Relaxed structures: Ga4Al2As5Sb

In Ga4Al2As5Sb, every As atom was replaced by N or P. Each began in the structure of Ga4Al2As5Sb, and the atoms and the lattice relaxed within its symmetry.

Ga4Al2As5Sb (P3m1), relaxed in B3PW91 (VASP):
{"group": "P3m1", "cell": {"a": 4.067, "c": 20.166}, "sites": [["Al", "1b", "1/3", "2/3", 0.3241], ["Al", "1c", "2/3", "1/3", 0.5091], ["As", "1b", "1/3", "2/3", 0.1214], ["As", "1b", "1/3", "2/3", 0.7949], ["As", "1c", "2/3", "1/3", 0.2848], ["As", "1c", "2/3", "1/3", 0.6315], ["As", "1c", "2/3", "1/3", 0.9581], ["Ga", "1b", "1/3", "2/3", 0.6721], ["Ga", "1b", "1/3", "2/3", 0.9985], ["Ga", "1c", "2/3", "1/3", 0.1618], ["Ga", "1c", "2/3", "1/3", 0.8352], ["Sb", "1b", "1/3", "2/3", 0.4564]]}

Ga4Al2As5Sb (P3m1), relaxed in HSE06 (our DFT code):
{"group": "P3m1", "cell": {"a": 4.062, "c": 20.124}, "sites": [["Al", "1b", "1/3", "2/3", 0.3242], ["Al", "1c", "2/3", "1/3", 0.5091], ["As", "1b", "1/3", "2/3", 0.1214], ["As", "1b", "1/3", "2/3", 0.7949], ["As", "1c", "2/3", "1/3", 0.2848], ["As", "1c", "2/3", "1/3", 0.6316], ["As", "1c", "2/3", "1/3", 0.9581], ["Ga", "1b", "1/3", "2/3", 0.6721], ["Ga", "1b", "1/3", "2/3", 0.9984], ["Ga", "1c", "2/3", "1/3", 0.1618], ["Ga", "1c", "2/3", "1/3", 0.8352], ["Sb", "1b", "1/3", "2/3", 0.4563]]}

Ga4Al2N5Sb (P3m1), unstable to distortion according to a learned potential, relaxed in r2SCAN (our DFT code):
{"group": "P3m1", "cell": {"a": 3.153, "c": 19.199}, "sites": [["Al", "1b", "1/3", "2/3", 0.2615], ["Al", "1c", "2/3", "1/3", 0.5879], ["Ga", "1b", "1/3", "2/3", 0.7216], ["Ga", "1b", "1/3", "2/3", 0.9928], ["Ga", "1c", "2/3", "1/3", 0.1286], ["Ga", "1c", "2/3", "1/3", 0.8572], ["N", "1b", "1/3", "2/3", 0.0944], ["N", "1b", "1/3", "2/3", 0.8232], ["N", "1c", "2/3", "1/3", 0.2306], ["N", "1c", "2/3", "1/3", 0.6874], ["N", "1c", "2/3", "1/3", 0.9588], ["Sb", "1b", "1/3", "2/3", 0.404]]}

Ga4Al2N5Sb (P3m1), unstable to distortion according to a learned potential, relaxed in PBEsol (our DFT code):
{"group": "P3m1", "cell": {"a": 3.151, "c": 18.891}, "sites": [["Al", "1b", "1/3", "2/3", 0.2662], ["Al", "1c", "2/3", "1/3", 0.5811], ["Ga", "1b", "1/3", "2/3", 0.7172], ["Ga", "1b", "1/3", "2/3", 0.9929], ["Ga", "1c", "2/3", "1/3", 0.1309], ["Ga", "1c", "2/3", "1/3", 0.855], ["N", "1b", "1/3", "2/3", 0.0963], ["N", "1b", "1/3", "2/3", 0.8207], ["N", "1c", "2/3", "1/3", 0.2348], ["N", "1c", "2/3", "1/3", 0.6827], ["N", "1c", "2/3", "1/3", 0.9585], ["Sb", "1b", "1/3", "2/3", 0.4117]]}

Ga4Al2N5Sb (P3m1), unstable to distortion according to a learned potential, relaxed in HSE06 (our DFT code):
{"group": "P3m1", "cell": {"a": 3.152, "c": 19.007}, "sites": [["Al", "1b", "1/3", "2/3", 0.264], ["Al", "1c", "2/3", "1/3", 0.5845], ["Ga", "1b", "1/3", "2/3", 0.7191], ["Ga", "1b", "1/3", "2/3", 0.9928], ["Ga", "1c", "2/3", "1/3", 0.1298], ["Ga", "1c", "2/3", "1/3", 0.8559], ["N", "1b", "1/3", "2/3", 0.0955], ["N", "1b", "1/3", "2/3", 0.8219], ["N", "1c", "2/3", "1/3", 0.2329], ["N", "1c", "2/3", "1/3", 0.6849], ["N", "1c", "2/3", "1/3", 0.9587], ["Sb", "1b", "1/3", "2/3", 0.408]]}

Ga4Al2P5Sb (P3m1), relaxed in PBEsol (our DFT code):
{"group": "P3m1", "cell": {"a": 3.915, "c": 19.461}, "sites": [["Al", "1b", "1/3", "2/3", 0.3184], ["Al", "1c", "2/3", "1/3", 0.5154], ["Ga", "1b", "1/3", "2/3", 0.6762], ["Ga", "1b", "1/3", "2/3", 0.9971], ["Ga", "1c", "2/3", "1/3", 0.1579], ["Ga", "1c", "2/3", "1/3", 0.8367], ["P", "1b", "1/3", "2/3", 0.119], ["P", "1b", "1/3", "2/3", 0.7977], ["P", "1c", "2/3", "1/3", 0.2801], ["P", "1c", "2/3", "1/3", 0.6367], ["P", "1c", "2/3", "1/3", 0.9583], ["Sb", "1b", "1/3", "2/3", 0.4546]]}

Ga4Al2P5Sb (P3m1), relaxed in B3PW91 (VASP):
{"group": "P3m1", "cell": {"a": 3.933, "c": 19.562}, "sites": [["Al", "1b", "1/3", "2/3", 0.3198], ["Al", "1c", "2/3", "1/3", 0.5139], ["Ga", "1b", "1/3", "2/3", 0.6747], ["Ga", "1b", "1/3", "2/3", 0.9978], ["Ga", "1c", "2/3", "1/3", 0.1594], ["Ga", "1c", "2/3", "1/3", 0.8362], ["P", "1b", "1/3", "2/3", 0.1196], ["P", "1b", "1/3", "2/3", 0.7966], ["P", "1c", "2/3", "1/3", 0.2813], ["P", "1c", "2/3", "1/3", 0.6351], ["P", "1c", "2/3", "1/3", 0.9581], ["Sb", "1b", "1/3", "2/3", 0.4554]]}

Ga4Al2P5Sb (P3m1), relaxed in HSE06 (our DFT code):
{"group": "P3m1", "cell": {"a": 3.931, "c": 19.524}, "sites": [["Al", "1b", "1/3", "2/3", 0.3198], ["Al", "1c", "2/3", "1/3", 0.5139], ["Ga", "1b", "1/3", "2/3", 0.6748], ["Ga", "1b", "1/3", "2/3", 0.9976], ["Ga", "1c", "2/3", "1/3", 0.1592], ["Ga", "1c", "2/3", "1/3", 0.8362], ["P", "1b", "1/3", "2/3", 0.1196], ["P", "1b", "1/3", "2/3", 0.7967], ["P", "1c", "2/3", "1/3", 0.2813], ["P", "1c", "2/3", "1/3", 0.6353], ["P", "1c", "2/3", "1/3", 0.9581], ["Sb", "1b", "1/3", "2/3", 0.4553]]}

Ga4Al2P5Sb (P3m1), held on the lattice of Ga4Al2As5Sb, relaxed in r2SCAN (our DFT code):
{"group": "P3m1", "cell": {"a": 4.054, "c": 20.107}, "sites": [["Al", "1b", "1/3", "2/3", 0.3195], ["Al", "1c", "2/3", "1/3", 0.5139], ["Ga", "1b", "1/3", "2/3", 0.6752], ["Ga", "1b", "1/3", "2/3", 0.9974], ["Ga", "1c", "2/3", "1/3", 0.1588], ["Ga", "1c", "2/3", "1/3", 0.8363], ["P", "1b", "1/3", "2/3", 0.1193], ["P", "1b", "1/3", "2/3", 0.7968], ["P", "1c", "2/3", "1/3", 0.281], ["P", "1c", "2/3", "1/3", 0.6352], ["P", "1c", "2/3", "1/3", 0.958], ["Sb", "1b", "1/3", "2/3", 0.4566]]}

Ga4Al2P5Sb (P3m1), held on the lattice of Ga4Al2As5Sb, relaxed in PBEsol (our DFT code):
{"group": "P3m1", "cell": {"a": 4.048, "c": 20.08}, "sites": [["Al", "1b", "1/3", "2/3", 0.3185], ["Al", "1c", "2/3", "1/3", 0.5152], ["Ga", "1b", "1/3", "2/3", 0.6758], ["Ga", "1b", "1/3", "2/3", 0.997], ["Ga", "1c", "2/3", "1/3", 0.1578], ["Ga", "1c", "2/3", "1/3", 0.8365], ["P", "1b", "1/3", "2/3", 0.119], ["P", "1b", "1/3", "2/3", 0.7973], ["P", "1c", "2/3", "1/3", 0.2803], ["P", "1c", "2/3", "1/3", 0.6362], ["P", "1c", "2/3", "1/3", 0.9581], ["Sb", "1b", "1/3", "2/3", 0.4562]]}

Ga4Al2P5Sb (P3m1), held on the lattice of Ga4Al2As5Sb, relaxed in HSE06 (our DFT code):
{"group": "P3m1", "cell": {"a": 4.062, "c": 20.126}, "sites": [["Al", "1b", "1/3", "2/3", 0.3202], ["Al", "1c", "2/3", "1/3", 0.5132], ["Ga", "1b", "1/3", "2/3", 0.6745], ["Ga", "1b", "1/3", "2/3", 0.9976], ["Ga", "1c", "2/3", "1/3", 0.1594], ["Ga", "1c", "2/3", "1/3", 0.836], ["P", "1b", "1/3", "2/3", 0.1196], ["P", "1b", "1/3", "2/3", 0.7964], ["P", "1c", "2/3", "1/3", 0.2816], ["P", "1c", "2/3", "1/3", 0.6346], ["P", "1c", "2/3", "1/3", 0.958], ["Sb", "1b", "1/3", "2/3", 0.4568]]}
